Relaxed structures: Cd2Hg2STe3

One point defect at a time was put into Cd2Hg2STe3: Cd vacancy (next to 4 Te); Hg vacancy (next to 3 S and 1 Te). The perfect cell has 32 atoms. Its lattice was held, and the atoms relaxed.

A neutral Cd vacancy (next to 4 Te) in Cd2Hg2STe3 (P3m1), 32-atom cell, relaxed in r2SCAN (VASP):
{"group": "P3m1", "cell": {"a": 9.069, "c": 14.823}, "sites": [["Cd", "1a", 0, 0, 0.7615], ["Cd", "3d", 0.0166, 0.5083, 0.7649], ["Cd", "3d", 0.3457, 0.1728, 0.5008], ["Hg", "1a", 0, 0, 0.2481], ["Hg", "1b", "1/3", "2/3", 0.9845], ["Hg", "3d", 0.3332, 0.1666, 0.9823], ["Hg", "3d", 0.5004, 0.0008, 0.2576], ["S", "1a", 0, 0, 0.9355], ["S", "3d", 0.0005, 0.5002, 0.9376], ["Te", "1a", 0, 0, 0.438], ["Te", "1b", "1/3", "2/3", 0.1764], ["Te", "1b", "1/3", "2/3", 0.6781], ["Te", "3d", 0.0293, 0.5146, 0.443], ["Te", "3d", 0.3361, 0.1681, 0.1766], ["Te", "3d", 0.3373, 0.1687, 0.6944]]}

A neutral Cd vacancy (next to 4 Te) in Cd2Hg2STe3 (P3m1), 32-atom cell, relaxed in PBEsol (VASP):
{"group": "P3m1", "cell": {"a": 8.98, "c": 14.684}, "sites": [["Cd", "1c", "2/3", "1/3", 0.7615], ["Cd", "3d", 0.0138, 0.5069, 0.5002], ["Cd", "3d", 0.1579, 0.3157, 0.7644], ["Hg", "1a", 0, 0, 0.9835], ["Hg", "1c", "2/3", "1/3", 0.2481], ["Hg", "3d", 0.1664, 0.3328, 0.2584], ["Hg", "3d", 0.5001, 0.0001, 0.9818], ["S", "1c", "2/3", "1/3", 0.9359], ["S", "3d", 0.1662, 0.3325, 0.9374], ["Te", "1a", 0, 0, 0.1764], ["Te", "1a", 0, 0, 0.6745], ["Te", "1c", "2/3", "1/3", 0.4385], ["Te", "3d", 0.0036, 0.5018, 0.1772], ["Te", "3d", 0.0042, 0.5021, 0.6941], ["Te", "3d", 0.149, 0.298, 0.4449]]}

A neutral Hg vacancy (next to 3 S and 1 Te) in Cd2Hg2STe3 (P3m1), 32-atom cell, relaxed in r2SCAN (VASP):
31
Lattice="9.069 0 0 -4.5345 7.854 0 0 0 14.8233" pbc="T T T"
Te 2.254 1.299 2.362
Te 6.789 1.287 2.528
Te 0 5.31 2.658
Te 4.509 5.31 2.658
Hg 6.789 3.895 3.55
Hg 2.254 3.808 3.575
Hg 0.054 0.174 3.694
Hg 4.454 0.174 3.694
Te 6.789 3.94 6.44
Te 2.254 3.954 6.444
Te -0.003 0.052 6.525
Te 4.511 0.052 6.525
Cd -0.022 5.25 7.508
Cd 4.53 5.25 7.508
Cd 2.254 1.379 7.607
Cd 6.789 1.361 7.593
Te -0.017 5.276 10.327
Te 4.526 5.276 10.327
Te 2.254 1.432 10.418
Te 6.789 1.363 10.412
Cd 0.027 0.028 11.448
Cd 4.481 0.028 11.448
Cd -2.28 4.009 11.499
Cd 2.254 4.061 11.555
S -2.28 4.015 14
S 2.254 4.15 14.03
S -4.463 7.808 13.978
S -0.097 7.808 13.978
Hg 6.789 0.155 14.169
Hg -0.069 5.219 14.488
Hg 4.577 5.219 14.488

A neutral Hg vacancy (next to 3 S and 1 Te) in Cd2Hg2STe3 (P3m1), 32-atom cell, relaxed in PBEsol (VASP) (doubtful: a reported test of magnetic order or of stability may not show what is said of it):
31
Lattice="8.9798 0 0 -4.4899 7.7768 0 0 0 14.6839" pbc="T T T"
Te 2.232 1.286 2.308
Te 6.722 1.266 2.486
Te 0.004 5.245 2.615
Te 4.46 5.245 2.615
Hg 6.722 3.857 3.521
Hg 0.059 0.146 3.633
Hg 4.405 0.146 3.633
Hg 2.232 3.763 3.55
Te -0.002 0.049 6.446
Te 4.466 0.049 6.446
Te 2.232 3.906 6.383
Te 6.722 3.893 6.374
Cd -0.022 5.201 7.435
Cd 4.486 5.201 7.435
Cd 6.722 1.335 7.519
Cd 2.232 1.353 7.542
Te -0.016 5.224 10.231
Te 4.48 5.224 10.231
Te 2.232 1.408 10.325
Te 6.722 1.357 10.314
Cd 0.013 0.026 11.352
Cd 4.451 0.026 11.352
Cd -2.258 3.977 11.406
Cd 2.232 4.015 11.447
S -2.258 3.987 13.884
S 2.232 4.078 13.908
S -4.408 7.749 13.863
S -0.108 7.749 13.863
Hg 6.722 0.234 14.106
Hg -0.047 5.191 14.346
Hg 4.511 5.191 14.346
